Relaxed structures: TiAu2Al

Films of TiAu2Al with (110) faces were cut to different thicknesses. Each has the bulk's composition, and bare surfaces. The in-plane lattice was held at the bulk's, and all atoms relaxed.

TiAu2Al (P4/mmm), spin-polarized, relaxed in r2SCAN (VASP):
{"group": "P4/mmm", "cell": {"a": 3.072, "c": 6.98}, "sites": [["Al", "1d", 0.5, 0.5, 0.5], ["Au", "2g", 0, 0, 0.2674], ["Ti", "1c", 0.5, 0.5, 0]]}

TiAu2Al (P4/mmm), spin-polarized, relaxed in PBEsol (VASP):
{"group": "P4/mmm", "cell": {"a": 3.049, "c": 6.954}, "sites": [["Al", "1d", 0.5, 0.5, 0.5], ["Au", "2g", 0, 0, 0.2624], ["Ti", "1c", 0.5, 0.5, 0]]}

The (110) surface of TiAu2Al (P4/mmm), 4.3 Å film, spin-polarized, relaxed in r2SCAN (VASP):
8
Lattice="6.9806 0 0 0 4.3442 0 0 0 15.156" pbc="T T F"
Al 3.49 0 6.292
Au 1.989 2.172 6.534
Au 4.991 2.172 6.534
Ti 0 0 6.73
Ti 0 2.172 8.426
Au 1.989 0 8.622
Au 4.991 0 8.622
Al 3.49 2.172 8.864

The (110) surface of TiAu2Al (P4/mmm), 4.3 Å film, spin-polarized, relaxed in PBEsol (VASP):
8
Lattice="6.9536 0 0 0 4.3122 0 0 0 15.156" pbc="T T F"
Al 3.477 0 6.279
Au 1.972 2.156 6.558
Au 4.982 2.156 6.558
Ti 0 0 6.733
Ti 0 2.156 8.423
Au 1.972 0 8.598
Au 4.982 0 8.598
Al 3.477 2.156 8.877

The (110) surface of TiAu2Al (P4/mmm), 6.5 Å film, spin-polarized, relaxed in r2SCAN (VASP):
12
Lattice="6.9806 0 0 0 4.3442 0 0 0 17.312" pbc="T T F"
Al 3.49 0 6.311
Au 1.887 2.172 6.518
Au 5.094 2.172 6.518
Ti 0 0 6.676
Au 1.985 0 8.656
Au 4.995 0 8.656
Ti 0 2.172 8.656
Al 3.49 2.172 8.656
Ti 0 0 10.636
Au 1.887 2.172 10.794
Au 5.094 2.172 10.794
Al 3.49 0 11.001

The (110) surface of TiAu2Al (P4/mmm), 6.5 Å film, spin-polarized, relaxed in PBEsol (VASP):
12
Lattice="6.9536 0 0 0 4.3122 0 0 0 17.312" pbc="T T F"
Al 3.477 0 6.3
Au 1.829 2.156 6.567
Au 5.125 2.156 6.567
Ti 0 0 6.764
Au 1.972 0 8.656
Au 4.981 0 8.656
Ti 0 2.156 8.656
Al 3.477 2.156 8.656
Ti 0 0 10.548
Au 1.829 2.156 10.745
Au 5.125 2.156 10.745
Al 3.477 0 11.012

The (110) surface of TiAu2Al (P4/mmm), 8.6 Å film, spin-polarized, relaxed in r2SCAN (VASP):
16
Lattice="6.9806 0 0 0 4.3442 0 0 0 19.468" pbc="T T F"
Al 3.49 0 6.4
Au 1.906 2.172 6.5
Au 5.075 2.172 6.5
Ti 0 0 6.592
Ti 0 2.172 8.538
Al 3.49 2.172 8.599
Au 1.881 0 8.72
Au 5.099 0 8.72
Au 1.881 2.172 10.748
Au 5.099 2.172 10.748
Ti 0 0 10.93
Al 3.49 0 10.869
Ti 0 2.172 12.876
Au 1.906 0 12.968
Au 5.075 0 12.968
Al 3.49 2.172 13.068

The (110) surface of TiAu2Al (P4/mmm), 8.6 Å film, spin-polarized, relaxed in PBEsol (VASP):
16
Lattice="6.9536 0 0 0 4.3122 0 0 0 19.468" pbc="T T F"
Al 3.477 0 6.38
Au 1.869 2.156 6.542
Au 5.084 2.156 6.542
Ti 0 0 6.619
Ti 0 2.156 8.554
Al 3.477 2.156 8.617
Au 1.852 0 8.712
Au 5.102 0 8.712
Au 1.852 2.156 10.756
Au 5.102 2.156 10.756
Ti 0 0 10.914
Al 3.477 0 10.851
Ti 0 2.156 12.849
Au 1.869 0 12.926
Au 5.084 0 12.926
Al 3.477 2.156 13.088
